Relaxed structures: In9Ga2Sn

One point defect at a time was put into In9Ga2Sn: Ga vacancy; In vacancy (site 6 of 6). The perfect cell has 24 atoms. Its lattice was held, and the atoms relaxed.

In9Ga2Sn (Pmmm), relaxed in r2SCAN:
{"group": "Pmmm", "cell": {"a": 4.334, "b": 4.976, "c": 13.943}, "sites": [["Ga", "2s", 0.5, 0, 0.1586], ["In", "1a", 0, 0, 0], ["In", "1f", 0.5, 0.5, 0], ["In", "1g", 0, 0.5, 0.5], ["In", "2q", 0, 0, 0.3207], ["In", "2r", 0, 0.5, 0.1635], ["In", "2t", 0.5, 0.5, 0.3294], ["Sn", "1d", 0.5, 0, 0.5]]}

In9Ga2Sn (Pmmm), relaxed in PBEsol:
{"group": "Pmmm", "cell": {"a": 4.287, "b": 4.918, "c": 13.891}, "sites": [["Ga", "2s", 0.5, 0, 0.1599], ["In", "1a", 0, 0, 0], ["In", "1f", 0.5, 0.5, 0], ["In", "1g", 0, 0.5, 0.5], ["In", "2q", 0, 0, 0.3219], ["In", "2r", 0, 0.5, 0.1634], ["In", "2t", 0.5, 0.5, 0.3291], ["Sn", "1d", 0.5, 0, 0.5]]}

A neutral Ga vacancy in In9Ga2Sn (Pmmm), 24-atom cell, relaxed in r2SCAN:
23
Lattice="-4.3342 4.9759 -0.0297 -4.3342 -4.9759 -0.0297 4.2388 0 13.9723" pbc="T T T"
In -4.349 -2.488 2.111
In -4.349 2.488 2.111
Ga -2.183 0 2.348
Ga -6.518 0 2.41
In -2.198 -2.559 4.503
In -4.223 0 4.509
In -0.174 0 4.537
In -2.198 2.559 4.503
Sn -6.548 0 6.734
In -0.048 -2.488 6.988
In -0.048 2.488 6.988
Sn -2.217 0 7.257
In -2.232 -2.505 9.433
In -2.232 2.505 9.433
In -4.582 0 9.477
In 0.118 0 9.509
Ga -2.245 0 11.362
In -0.08 -2.488 11.752
In -0.08 2.488 11.752
In 2.072 -1.733 13.859
In -3.876 0 13.858
In -0.648 0 13.88
In 2.072 1.733 13.859

A neutral Ga vacancy in In9Ga2Sn (Pmmm), 24-atom cell, relaxed in PBEsol:
23
Lattice="-4.2871 4.918 -0.0294 -4.2871 -4.918 -0.0294 4.192 0 13.9204" pbc="T T T"
In -4.302 -2.459 2.143
In -4.302 2.459 2.143
Ga -2.159 0 2.259
Ga -6.447 0 2.384
In -2.175 -2.51 4.522
In -4.195 0 4.486
In -0.154 0 4.513
In -2.175 2.51 4.522
Sn -6.477 0 6.774
In -0.048 -2.459 6.967
In -0.048 2.459 6.967
Sn -2.193 0 7.143
In -2.208 -2.407 9.364
In -2.208 2.407 9.364
In -4.563 0 9.456
In 0.146 0 9.488
Ga -2.222 0 11.38
In -0.08 -2.459 11.669
In -0.08 2.459 11.669
In 2.049 -1.879 13.803
In -3.909 0 13.828
In 2.049 1.879 13.803
In -0.568 0 13.85

A neutral In vacancy (site 6 of 6) in In9Ga2Sn (Pmmm), 24-atom cell, relaxed in r2SCAN:
23
Lattice="-4.3342 4.9759 -0.0297 -4.3342 -4.9759 -0.0297 4.2388 0 13.9723" pbc="T T T"
In -2.17 2.488 0.469
In -3.894 -2.488 2.171
Ga -6.517 -0.065 2.22
Ga -2.183 0.065 2.249
In -4.804 2.488 2.165
In -2.197 2.488 4.347
In -4.365 0 4.484
In -0.031 0 4.514
In -2.201 -2.488 4.886
Sn -2.216 -4.789 7.051
Sn -2.216 -0.187 7.051
In -4.121 2.488 7.098
In -0.311 2.488 7.124
In -4.399 0 9.378
In -0.064 0 9.407
In -2.234 2.488 9.764
In -0.598 -2.488 11.536
Ga -2.246 -0.038 11.55
In 0.44 2.488 11.543
Ga 2.088 0.038 11.58
In -2.258 2.488 13.275
In -4.429 0 13.831
In -0.095 0 13.861

A neutral In vacancy (site 6 of 6) in In9Ga2Sn (Pmmm), 24-atom cell, relaxed in PBEsol:
23
Lattice="-4.2871 4.918 -0.0294 -4.2871 -4.918 -0.0294 4.192 0 13.9204" pbc="T T T"
In -2.146 2.459 0.294
In -3.956 -2.459 2.189
Ga -6.446 -0.107 2.21
Ga -2.159 0.107 2.24
In -4.649 2.459 2.185
In -4.318 0 4.481
In -0.031 0 4.51
In -2.174 2.459 4.467
In -2.176 -2.459 4.791
Sn -2.192 -4.846 6.989
Sn -2.192 -0.072 6.989
In -4.245 2.459 7.099
In -0.14 2.459 7.127
In -4.351 0 9.352
In -0.064 0 9.381
In -2.209 2.459 9.613
In -0.541 -2.459 11.445
In 0.384 2.459 11.452
Ga -2.223 0.029 11.552
Ga 2.064 -0.029 11.581
In -2.235 2.459 13.372
In -4.382 0 13.787
In -0.095 0 13.817
